Relaxed structures: Hf2NbGe2

In Hf2NbGe2, every Hf atom was replaced by Co, Zr, Mo or W. Each began in the structure of Hf2NbGe2, and the atoms and the lattice relaxed within its symmetry.

Co2NbGe2 (P4/mbm), relaxed in PBEsol:
{"group": "P4/mbm", "cell": {"a": 6.967, "c": 2.667}, "sites": [["Co", "4g", 0.1491, 0.6491, 0], ["Ge", "4h", 0.1463, 0.3537, 0.5], ["Nb", "2b", 0, 0, 0.5]]}

Zr2NbGe2 (P4/mbm), relaxed in PBEsol:
{"group": "P4/mbm", "cell": {"a": 6.936, "c": 3.747}, "sites": [["Ge", "4h", 0.1297, 0.3703, 0.5], ["Nb", "2b", 0, 0, 0.5], ["Zr", "4g", 0.1735, 0.6735, 0]]}

Mo2NbGe2 (P4/mbm), unstable to distortion according to a learned potential, relaxed in PBEsol:
{"group": "P4/mbm", "cell": {"a": 6.936, "c": 3.217}, "sites": [["Ge", "4h", 0.1432, 0.3568, 0.5], ["Mo", "4g", 0.1517, 0.6517, 0], ["Nb", "2b", 0, 0, 0.5]]}

W2NbGe2 (P4/mbm), unstable to distortion according to a learned potential, relaxed in PBEsol:
{"group": "P4/mbm", "cell": {"a": 7.044, "c": 3.151}, "sites": [["Ge", "4h", 0.1494, 0.3506, 0.5], ["Nb", "2b", 0, 0, 0.5], ["W", "4g", 0.1441, 0.6441, 0]]}

W2NbGe2 (P4/mbm), held on the lattice of Hf2NbGe2, relaxed in r2SCAN:
{"group": "P4/mbm", "cell": {"a": 6.928, "c": 3.753}, "sites": [["Ge", "4h", 0.1468, 0.3532, 0.5], ["Nb", "2b", 0, 0, 0.5], ["W", "4g", 0.1398, 0.6398, 0]]}

W2NbGe2 (P4/mbm), held on the lattice of Hf2NbGe2, relaxed in PBEsol:
{"group": "P4/mbm", "cell": {"a": 6.888, "c": 3.717}, "sites": [["Ge", "4h", 0.1464, 0.3536, 0.5], ["Nb", "2b", 0, 0, 0.5], ["W", "4g", 0.1433, 0.6433, 0]]}
